Relaxed structures: GaN

In GaN, one Ga atom in 18 was replaced by Si or Sn. All runs used one cell of 36 atoms, in which the atoms and the lattice relaxed.

Si substituting for Ga in GaN (P63mc), 1 in 18, relaxed in PBEsol (Quantum ESPRESSO):
{"group": "R3m", "cell": {"a": 9.544, "c": 15.591}, "sites": [["Ga", "3a", 0, 0, 0.3897], ["Ga", "3a", 0, 0, 0.7217], ["Ga", "9b", 0.2198, 0.1099, 0.2221], ["Ga", "9b", 0.2219, 0.111, 0.5556], ["Ga", "9b", 0.2221, 0.4443, 0.557], ["Ga", "18c", 0.0014, 0.3338, 0.0552], ["N", "3a", 0, 0, 0.2646], ["N", "3a", 0, 0, 0.5967], ["N", "3a", 0, 0, 0.941], ["N", "9b", 0.2041, 0.1021, 0.0934], ["N", "9b", 0.2211, 0.1106, 0.7649], ["N", "9b", 0.2221, 0.4442, 0.0972], ["N", "18c", 0.0011, 0.334, 0.9297], ["Si", "3a", 0, 0, 0.0558]]}
